Relaxed structures: Al2B3P4As

Films of Al2B3P4As with (11-20) faces were cut to different thicknesses. Each has the bulk's composition, and bare surfaces. Indices refer to the conventional cell of the ordered crystal (R3m). The in-plane lattice was held at the bulk's, and all atoms relaxed.

Al2B3P4As (R3m), relaxed in r2SCAN+D4:
{"group": "R3m", "cell": {"a": 3.482, "c": 43.793}, "sites": [["Al", "3a", 0, 0, 0.2046], ["Al", "3a", 0, 0, 0.7951], ["As", "3a", 0, 0, 0.3465], ["B", "3a", 0, 0, 0.3939], ["B", "3a", 0, 0, 0.6058], ["B", "3a", 0, 0, 0.9977], ["P", "3a", 0, 0, 0.1514], ["P", "3a", 0, 0, 0.5608], ["P", "3a", 0, 0, 0.741], ["P", "3a", 0, 0, 0.9532]]}

The (11-20) surface of Al2B3P4As (R3m), 3.5 Å film, relaxed in r2SCAN:
20
Lattice="14.775 -0.0115 0 -0.8218 5.9966 0 0 0 14.7366" pbc="T T F"
P 9.943 0.66 6.068
P 6.706 3.219 6.195
As 0.03 4.892 6.626
P 3.433 0.937 6.817
P 12.221 2.811 6.833
B 11.551 1.042 7.032
Al 5.665 1.429 7.217
B 14.024 3.173 7.248
B 1.915 5.24 7.234
Al 8.589 2.021 7.337
Al 8.178 5.019 7.399
B 14.435 0.175 7.488
B 2.326 2.242 7.503
Al 5.255 4.428 7.52
B 11.14 4.04 7.704
P 3.022 3.935 7.919
P 11.81 5.809 7.904
As 0.44 1.894 8.11
P 7.117 0.221 8.542
P 9.532 3.659 8.669

The (11-20) surface of Al2B3P4As (R3m), 3.5 Å film, relaxed in PBEsol:
20
Lattice="14.7701 0.0004 0 -0.8168 5.9597 0 0 0 14.7366" pbc="T T F"
P 9.945 0.657 6.04
P 6.724 3.221 6.176
As 0.033 4.862 6.621
P 3.43 0.937 6.791
P 12.211 2.799 6.83
B 11.535 1.037 7.029
Al 5.666 1.442 7.228
B 14.013 3.164 7.248
B 1.918 5.21 7.229
Al 8.596 2.003 7.345
Al 8.188 4.983 7.392
B 14.422 0.184 7.489
B 2.326 2.23 7.508
Al 5.257 4.422 7.509
B 11.127 4.017 7.707
P 3.022 3.917 7.945
P 11.803 5.778 7.906
As 0.441 1.882 8.116
P 7.132 0.241 8.561
P 9.537 3.637 8.696

The (11-20) surface of Al2B3P4As (R3m), 3.5 Å film, relaxed in r2SCAN+D4:
20
Lattice="14.7349 -0.0095 0 -0.8188 5.9747 0 0 0 14.7366" pbc="T T F"
P 9.917 0.644 6.059
P 6.692 3.219 6.189
As 0.028 4.878 6.612
P 3.423 0.943 6.799
P 12.185 2.801 6.816
B 11.519 1.032 7.028
Al 5.65 1.437 7.222
B 13.985 3.163 7.243
B 1.91 5.227 7.228
Al 8.569 2 7.337
Al 8.159 4.987 7.399
B 14.395 0.176 7.494
B 2.32 2.239 7.509
Al 5.24 4.424 7.515
B 11.11 4.02 7.709
P 3.013 3.931 7.938
P 11.775 5.788 7.92
As 0.438 1.89 8.124
P 7.101 0.231 8.548
P 9.508 3.631 8.678

The (11-20) surface of Al2B3P4As (R3m), 5.2 Å film, relaxed in r2SCAN (doubtful: the cells may differ in a second way, such as a distortion that only some of them made, so their differences needn't come from the stated change):
30
Lattice="14.775 -0.0115 0 -0.8218 5.9966 0 0 0 16.4732" pbc="T T F"
P 6.156 3.96 5.994
P 10.074 0.5 6.063
As -0.099 5.048 6.43
Al 8.394 4.394 6.536
P 12.229 2.742 6.555
Al 5.619 1.888 6.713
B 11.747 0.858 6.932
B 14.042 3.179 6.953
P 3.369 1.109 7.117
B 1.725 5.337 7.322
P 6.887 0.693 8.237
Al 9.244 1.047 8.237
As 0.308 1.971 8.237
B 2.324 2.33 8.237
P 9.539 3.334 8.237
B 11.483 3.682 8.237
P 2.919 4.14 8.237
Al 5.319 4.456 8.237
P 11.845 5.688 8.237
B 13.795 5.898 8.237
B 1.725 5.337 9.151
P 3.369 1.109 9.356
B 11.747 0.858 9.541
B 14.042 3.179 9.52
Al 5.619 1.888 9.76
P 12.229 2.742 9.919
Al 8.394 4.394 9.937
As -0.099 5.048 10.043
P 10.074 0.5 10.41
P 6.156 3.96 10.479

The (11-20) surface of Al2B3P4As (R3m), 5.2 Å film, relaxed in PBEsol (doubtful: the cells may differ in a second way, such as a distortion that only some of them made, so their differences needn't come from the stated change):
30
Lattice="14.7701 0.0004 0 -0.8168 5.9597 0 0 0 16.4732" pbc="T T F"
P 10.088 0.525 6.045
P 6.132 3.98 5.986
As -0.098 5.01 6.422
P 12.226 2.727 6.579
Al 8.369 4.4 6.563
Al 5.627 1.896 6.729
B 11.738 0.856 6.962
B 14.032 3.173 6.991
P 3.373 1.092 7.114
B 1.719 5.297 7.319
P 6.917 0.701 8.237
Al 9.291 1.026 8.237
As 0.316 1.935 8.237
B 2.326 2.301 8.237
P 9.541 3.322 8.237
B 11.478 3.664 8.237
P 2.914 4.107 8.237
Al 5.321 4.432 8.237
P 11.854 5.642 8.237
B 13.803 5.848 8.237
B 1.719 5.297 9.155
P 3.373 1.092 9.359
B 11.738 0.856 9.512
B 14.032 3.173 9.482
Al 5.627 1.896 9.745
P 12.226 2.727 9.894
Al 8.369 4.4 9.911
As -0.098 5.01 10.051
P 10.088 0.525 10.428
P 6.132 3.98 10.488

The (11-20) surface of Al2B3P4As (R3m), 5.2 Å film, relaxed in r2SCAN+D4 (doubtful: the cells may differ in a second way, such as a distortion that only some of them made, so their differences needn't come from the stated change):
30
Lattice="14.7349 -0.0095 0 -0.8188 5.9747 0 0 0 16.4732" pbc="T T F"
P 6.134 3.944 5.993
P 10.046 0.499 6.058
As -0.102 5.037 6.429
P 12.189 2.741 6.547
Al 8.375 4.372 6.528
Al 5.609 1.868 6.704
B 11.718 0.859 6.93
B 14.003 3.171 6.951
P 3.361 1.107 7.117
B 1.721 5.318 7.319
P 6.878 0.689 8.237
Al 9.231 1.038 8.237
As 0.304 1.969 8.237
B 2.318 2.323 8.237
P 9.511 3.324 8.237
B 11.452 3.672 8.237
P 2.912 4.127 8.237
Al 5.302 4.44 8.237
P 11.812 5.672 8.237
B 13.759 5.881 8.237
B 1.721 5.318 9.155
P 3.361 1.107 9.356
B 11.718 0.859 9.544
B 14.003 3.171 9.523
Al 5.609 1.868 9.769
P 12.189 2.741 9.927
Al 8.375 4.372 9.945
As -0.102 5.037 10.044
P 10.046 0.499 10.415
P 6.134 3.944 10.48

The (11-20) surface of Al2B3P4As (R3m), 6.9 Å film, relaxed in r2SCAN:
40
Lattice="14.775 -0.0115 0 -0.8218 5.9966 0 0 0 18.2098" pbc="T T F"
P 6.127 3.899 5.885
P 10.122 0.489 6.006
Al 8.338 4.426 6.531
As -0.086 5.021 6.538
P 3.106 1.279 6.658
Al 5.383 1.871 6.675
P 12.313 2.693 6.704
B 11.764 0.812 6.979
B 14.128 3.118 7.068
B 1.843 5.42 7.108
Al 9.032 1.167 7.982
Al 5.275 4.591 7.987
P 6.71 0.802 8.203
P 9.536 3.393 8.215
P 2.876 4.276 8.247
As 0.39 1.98 8.297
B 2.468 2.268 8.307
B 11.487 3.685 8.268
P 11.87 5.699 8.271
B 13.826 5.955 8.254
B 11.898 0.687 9.942
P 12.281 2.7 9.939
As -0.021 4.978 9.913
B 2.057 5.266 9.903
P 9.947 0.395 9.995
P 3.286 1.277 9.963
B 14.237 2.957 9.956
P 6.299 3.8 10.007
Al 5.686 1.592 10.223
Al 8.622 4.166 10.228
B 14.539 0.12 11.142
B 2.254 2.422 11.102
B 11.353 3.81 11.231
Al 4.972 4.869 11.534
P 11.902 5.691 11.505
P 2.695 4.277 11.552
Al 8.749 1.427 11.679
As 0.325 2.023 11.672
P 9.711 3.488 12.204
P 6.538 0.901 12.325

The (11-20) surface of Al2B3P4As (R3m), 6.9 Å film, relaxed in PBEsol:
40
Lattice="14.7701 0.0004 0 -0.8168 5.9597 0 0 0 18.2098" pbc="T T F"
P 6.115 3.886 5.865
P 10.139 0.515 5.979
Al 8.321 4.428 6.549
As -0.084 4.996 6.567
P 3.095 1.267 6.691
Al 5.382 1.863 6.706
P 12.308 2.686 6.734
B 11.753 0.815 6.996
B 14.12 3.112 7.093
B 1.842 5.382 7.144
Al 9.054 1.168 7.966
Al 5.28 4.548 7.984
P 6.735 0.791 8.216
P 9.545 3.397 8.223
As 0.393 1.961 8.305
B 2.465 2.25 8.333
B 11.485 3.681 8.28
P 2.88 4.232 8.259
P 11.866 5.673 8.283
B 13.816 5.932 8.27
B 11.894 0.701 9.93
P 12.275 2.693 9.927
B 14.224 2.952 9.94
As -0.015 4.941 9.905
B 2.057 5.23 9.877
P 9.953 0.417 9.986
P 3.288 1.252 9.95
P 6.326 3.771 9.994
Al 5.689 1.568 10.226
Al 8.645 4.148 10.244
B 14.529 0.132 11.117
B 2.251 2.402 11.066
B 11.344 3.795 11.214
P 2.687 4.247 11.518
Al 4.974 4.843 11.503
P 11.899 5.666 11.476
As 0.324 2.016 11.643
Al 8.729 1.448 11.661
P 9.731 3.495 12.23
P 6.524 0.906 12.345

The (11-20) surface of Al2B3P4As (R3m), 6.9 Å film, relaxed in r2SCAN+D4:
40
Lattice="14.7349 -0.0095 0 -0.8188 5.9747 0 0 0 18.2098" pbc="T T F"
P 6.107 3.89 5.884
P 10.094 0.49 6.003
Al 8.316 4.407 6.531
As -0.086 5.005 6.537
P 3.095 1.278 6.659
Al 5.369 1.863 6.674
P 12.278 2.687 6.704
B 11.732 0.809 6.98
B 14.09 3.108 7.069
B 1.839 5.401 7.108
Al 9.01 1.161 7.981
Al 5.261 4.572 7.987
P 6.693 0.801 8.206
P 9.511 3.383 8.218
As 0.39 1.973 8.3
B 2.463 2.26 8.31
B 11.458 3.673 8.271
P 2.869 4.26 8.25
P 11.839 5.679 8.274
B 13.791 5.935 8.255
B 11.868 0.685 9.939
P 12.248 2.691 9.936
As -0.019 4.96 9.91
B 2.054 5.248 9.9
P 9.92 0.395 9.992
P 3.278 1.273 9.96
B 14.2 2.947 9.954
P 6.283 3.788 10.004
Al 5.671 1.585 10.223
Al 8.6 4.148 10.229
B 14.5 0.121 11.141
B 2.248 2.413 11.102
B 11.322 3.796 11.23
Al 4.96 4.851 11.535
P 11.868 5.674 11.506
P 2.686 4.266 11.551
Al 8.725 1.42 11.679
As 0.323 2.018 11.673
P 9.685 3.477 12.207
P 6.517 0.903 12.326
